Relaxed structures: CaSnO3

In CaSnO3, one Ca atom in 14 was replaced by Mg or Sc. All runs used one cell of 70 atoms, in which the atoms and the lattice relaxed.

Mg substituting for Ca in CaSnO3 (R-3), 1 in 14, relaxed in r2SCAN:
{"group": "R3", "cell": {"a": 14.523, "c": 15.207}, "sites": [["Ca", "3a", 0, 0, 0.1349], ["Ca", "9b", 0.0456, 0.8092, 0.5285], ["Ca", "9b", 0.0474, 0.8128, 0.8043], ["Ca", "9b", 0.142, 0.4288, 0.1375], ["Ca", "9b", 0.143, 0.4296, 0.8618], ["Mg", "3a", 0, 0, 0.8644], ["O", "9b", 0.0029, 0.6492, 0.5895], ["O", "9b", 0.0194, 0.3343, 0.7426], ["O", "9b", 0.0243, 0.1204, 0.749], ["O", "9b", 0.0278, 0.4756, 0.9237], ["O", "9b", 0.0469, 0.1622, 0.077], ["O", "9b", 0.0481, 0.4599, 0.2576], ["O", "9b", 0.0639, 0.4932, 0.5903], ["O", "9b", 0.0663, 0.1432, 0.4088], ["O", "9b", 0.1241, 0.0956, 0.2556], ["O", "9b", 0.1259, 0.7445, 0.0752], ["O", "9b", 0.1414, 0.7796, 0.41], ["O", "9b", 0.1425, 0.0762, 0.5929], ["O", "9b", 0.1476, 0.1051, 0.9235], ["O", "9b", 0.1607, 0.7621, 0.7399], ["Sn", "3a", 0, 0, 0.3444], ["Sn", "3a", 0, 0, 0.659], ["Sn", "9b", 0.047, 0.8084, 0.3204], ["Sn", "9b", 0.0486, 0.8114, 0.0115], ["Sn", "9b", 0.1427, 0.4287, 0.3471], ["Sn", "9b", 0.1448, 0.4304, 0.6524]]}

Mg substituting for Ca in CaSnO3 (R-3), 1 in 14, relaxed in PBEsol:
{"group": "R3", "cell": {"a": 14.528, "c": 15.144}, "sites": [["Ca", "3a", 0, 0, 0.8652], ["Ca", "9b", 0.0466, 0.2379, 0.5293], ["Ca", "9b", 0.0468, 0.2372, 0.8047], ["Ca", "9b", 0.1425, 0.7124, 0.138], ["Ca", "9b", 0.1461, 0.7141, 0.8624], ["Mg", "3a", 0, 0, 0.1361], ["O", "9b", 0.0015, 0.3527, 0.5901], ["O", "9b", 0.0204, 0.6837, 0.7445], ["O", "9b", 0.0284, 0.5542, 0.9227], ["O", "9b", 0.029, 0.9049, 0.7451], ["O", "9b", 0.0422, 0.8944, 0.0771], ["O", "9b", 0.0485, 0.5889, 0.2574], ["O", "9b", 0.0647, 0.5706, 0.5925], ["O", "9b", 0.0664, 0.9233, 0.408], ["O", "9b", 0.1204, 0.0248, 0.2505], ["O", "9b", 0.1269, 0.3819, 0.0765], ["O", "9b", 0.1418, 0.3612, 0.4103], ["O", "9b", 0.1437, 0.0664, 0.5905], ["O", "9b", 0.16, 0.3969, 0.7438], ["O", "9b", 0.1617, 0.0465, 0.9223], ["Sn", "3a", 0, 0, 0.3418], ["Sn", "3a", 0, 0, 0.6551], ["Sn", "9b", 0.0475, 0.2381, 0.3192], ["Sn", "9b", 0.0477, 0.2363, 0.0146], ["Sn", "9b", 0.1418, 0.7136, 0.3467], ["Sn", "9b", 0.1446, 0.7152, 0.6546]]}

Sc substituting for Ca in CaSnO3 (R-3), 1 in 14, relaxed in r2SCAN:
{"group": "R3", "cell": {"a": 14.593, "c": 15.173}, "sites": [["Ca", "3a", 0, 0, 0.8653], ["Ca", "9b", 0.0454, 0.2355, 0.8043], ["Ca", "9b", 0.0461, 0.2377, 0.5286], ["Ca", "9b", 0.1423, 0.712, 0.1378], ["Ca", "9b", 0.1429, 0.7165, 0.8641], ["O", "9b", 0.0012, 0.3533, 0.5898], ["O", "9b", 0.021, 0.6844, 0.744], ["O", "9b", 0.0283, 0.9047, 0.7443], ["O", "9b", 0.0284, 0.5545, 0.9226], ["O", "9b", 0.0415, 0.8972, 0.0789], ["O", "9b", 0.049, 0.589, 0.2578], ["O", "9b", 0.0668, 0.9231, 0.4062], ["O", "9b", 0.0679, 0.5726, 0.5948], ["O", "9b", 0.1191, 0.0254, 0.2489], ["O", "9b", 0.128, 0.3827, 0.0746], ["O", "9b", 0.1421, 0.3611, 0.4089], ["O", "9b", 0.1432, 0.0662, 0.5907], ["O", "9b", 0.1597, 0.3966, 0.7439], ["O", "9b", 0.1617, 0.0464, 0.9238], ["Sc", "3a", 0, 0, 0.1409], ["Sn", "3a", 0, 0, 0.3445], ["Sn", "3a", 0, 0, 0.6549], ["Sn", "9b", 0.0474, 0.2369, 0.015], ["Sn", "9b", 0.0479, 0.2383, 0.3178], ["Sn", "9b", 0.1422, 0.7136, 0.3464], ["Sn", "9b", 0.1452, 0.7172, 0.6548]]}

Sc substituting for Ca in CaSnO3 (R-3), 1 in 14, relaxed in PBEsol:
{"group": "R3", "cell": {"a": 14.594, "c": 15.108}, "sites": [["Ca", "3a", 0, 0, 0.8654], ["Ca", "9b", 0.0454, 0.2355, 0.8041], ["Ca", "9b", 0.0461, 0.2376, 0.5288], ["Ca", "9b", 0.1422, 0.7121, 0.1378], ["Ca", "9b", 0.1431, 0.7164, 0.864], ["O", "9b", 0.0017, 0.3533, 0.5891], ["O", "9b", 0.0212, 0.684, 0.7447], ["O", "9b", 0.0284, 0.555, 0.9219], ["O", "9b", 0.0288, 0.9052, 0.7451], ["O", "9b", 0.0411, 0.8973, 0.0795], ["O", "9b", 0.0494, 0.589, 0.257], ["O", "9b", 0.0669, 0.9227, 0.407], ["O", "9b", 0.0673, 0.572, 0.5941], ["O", "9b", 0.119, 0.0258, 0.2483], ["O", "9b", 0.1284, 0.3832, 0.0753], ["O", "9b", 0.1416, 0.3611, 0.4097], ["O", "9b", 0.1437, 0.0663, 0.5899], ["O", "9b", 0.1598, 0.3962, 0.7447], ["O", "9b", 0.1613, 0.0459, 0.923], ["Sc", "3a", 0, 0, 0.141], ["Sn", "3a", 0, 0, 0.3451], ["Sn", "3a", 0, 0, 0.6544], ["Sn", "9b", 0.0474, 0.2369, 0.0154], ["Sn", "9b", 0.048, 0.2384, 0.3174], ["Sn", "9b", 0.1421, 0.7136, 0.3469], ["Sn", "9b", 0.1451, 0.7171, 0.6543]]}
